Relaxed structures: In2Ga3P4As

One point defect at a time was put into In2Ga3P4As: P vacancy (site 2 of 4); P interstitial. The perfect cell has 30 atoms. Its lattice was held, and the atoms relaxed.

In2Ga3P4As (Imm2), relaxed in r2SCAN:
{"group": "Imm2", "cell": {"a": 4.006, "b": 4.006, "c": 28.509}, "sites": [["As", "2b", 0, 0.5, 0.1469], ["Ga", "2a", 0, 0, 0.0048], ["Ga", "2a", 0, 0, 0.1965], ["Ga", "2a", 0, 0, 0.5973], ["In", "2a", 0, 0, 0.4047], ["In", "2a", 0, 0, 0.7968], ["P", "2b", 0, 0.5, 0.3507], ["P", "2b", 0, 0.5, 0.5511], ["P", "2b", 0, 0.5, 0.7423], ["P", "2b", 0, 0.5, 0.9591]]}

A neutral P vacancy (site 2 of 4) in In2Ga3P4As (Imm2), 30-atom cell, relaxed in r2SCAN:
29
Lattice="4.0055 4.006 0 8.011 -4.006 0 -2.0028 -2.003 -14.2544" pbc="T T T"
Ga 6.008 -2.003 -14.168
Ga 2.04 -2.01 -14.14
Ga 9.977 -1.996 -14.14
P 0 -2.003 -12.825
P 4.019 -2.007 -12.805
P 7.997 -1.999 -12.805
Ga 4.006 -4.006 -11.481
Ga 0.005 -0.004 -11.482
Ga 4 0.004 -11.482
As 6.005 -3.99 -10.06
As 6.011 -0.016 -10.06
As 2.003 0 -10.036
Ga 2.01 -2.041 -8.631
Ga 6.008 -2.003 -8.6
Ga 10.006 -1.965 -8.631
P 3.991 -2.002 -7.293
P 8.025 -2.004 -7.293
P 4.006 2.003 -7.335
In 0.336 -0.024 -5.748
In 3.669 0.024 -5.748
In 8.011 0 -5.727
P 10.163 -0.148 -4.257
P 5.859 0.148 -4.257
In 6.008 -2.003 -2.785
In 2.026 1.669 -2.765
In 5.985 2.337 -2.765
P 4.004 -1.99 -1.221
P 8.012 -2.016 -1.221
P 4.006 2.003 -1.181

A neutral P vacancy (site 2 of 4) in In2Ga3P4As (Imm2), 30-atom cell, relaxed in PBEsol:
29
Lattice="3.9948 3.9954 0 7.9897 -3.9954 0 -1.9974 -1.9977 -14.1919" pbc="T T T"
Ga 2.035 -2.004 -14.091
Ga 5.992 -1.998 -14.118
Ga 9.95 -1.992 -14.091
P 0 -1.998 -12.779
P 4.009 -2.002 -12.756
P 7.975 -1.994 -12.756
Ga 3.995 -3.995 -11.435
Ga 0.006 -0.004 -11.435
Ga 3.989 0.004 -11.435
As 5.989 -3.979 -10.012
As 1.997 0 -9.984
As 5.995 -0.016 -10.012
Ga 2.003 -2.037 -8.578
Ga 9.981 -1.959 -8.578
Ga 5.992 -1.998 -8.548
P 3.995 1.998 -7.281
P 3.979 -1.991 -7.245
P 8.006 -2.005 -7.245
In 0.347 -0.025 -5.696
In 3.648 0.025 -5.696
In 7.99 0 -5.695
P 10.137 -0.149 -4.237
P 5.842 0.149 -4.237
In 5.992 -1.998 -2.776
In 2.022 1.653 -2.777
In 5.968 2.343 -2.777
P 3.987 -1.983 -1.23
P 7.998 -2.012 -1.23
P 3.995 1.998 -1.196

A neutral P interstitial in In2Ga3P4As (Imm2), 30-atom cell, relaxed in r2SCAN:
31
Lattice="4.0055 4.006 0 8.011 -4.006 0 -2.0028 -2.003 -14.2544" pbc="T T T"
Ga -1.946 -1.999 -14.183
Ga 2.067 -2.003 -14.178
Ga 6.081 -2.006 -14.183
P 0.06 -1.993 -12.889
P 4.075 -2.013 -12.889
P 8.076 -2.003 -12.896
Ga 4.054 -4.027 -11.609
Ga 0.083 0.021 -11.61
Ga 4.071 0 -11.623
As 6.075 -4.005 -10.254
As 2.089 -0.018 -10.209
As 6.053 0.018 -10.208
Ga 5.846 -2.015 -8.896
Ga 2.296 2.015 -8.899
Ga 2.068 -2.003 -8.769
P 3.956 -2.025 -7.463
P 4.184 2.023 -7.464
P 7.015 -2.039 -6.951
P 9.138 -1.966 -6.954
In 4.07 0 -5.911
In 0.05 -0.153 -5.711
In 8.087 0.152 -5.711
P 2.121 -0.042 -4.259
P 6.018 0.042 -4.258
P 10.077 0 -4.149
In 6.089 -1.959 -2.721
In 2.05 1.958 -2.721
In 6.072 2.004 -2.697
P 4.08 -2.003 -1.195
P 8.075 -2.003 -1.192
P 4.058 2.004 -1.194

A neutral P interstitial in In2Ga3P4As (Imm2), 30-atom cell, relaxed in PBEsol:
31
Lattice="3.9948 3.9954 0 7.9897 -3.9954 0 -1.9974 -1.9977 -14.1919" pbc="T T T"
Ga -1.944 -1.996 -14.128
Ga 2.062 -1.998 -14.125
Ga 6.067 -1.999 -14.128
P 0.059 -1.991 -12.842
P 4.065 -2.005 -12.842
P 8.054 -1.998 -12.841
Ga 4.043 -4.009 -11.565
Ga 0.081 0.013 -11.565
Ga 4.06 0 -11.575
As 6.057 -3.996 -10.206
As 2.079 -0.025 -10.164
As 6.041 0.024 -10.164
Ga 5.864 -2.004 -8.851
Ga 2.257 2.003 -8.852
Ga 2.063 -1.998 -8.721
P 3.965 -2.01 -7.434
P 4.156 2.01 -7.435
P 6.981 -2.022 -6.867
P 9.132 -1.973 -6.867
In 4.059 0 -5.884
In 0.05 -0.173 -5.689
In 8.065 0.173 -5.688
P 2.115 -0.045 -4.245
P 6.001 0.045 -4.244
P 10.05 0 -4.142
In 6.078 -1.952 -2.719
In 2.04 1.952 -2.719
In 6.056 1.998 -2.685
P 4.075 -1.998 -1.199
P 8.054 -1.998 -1.192
P 4.043 1.999 -1.199
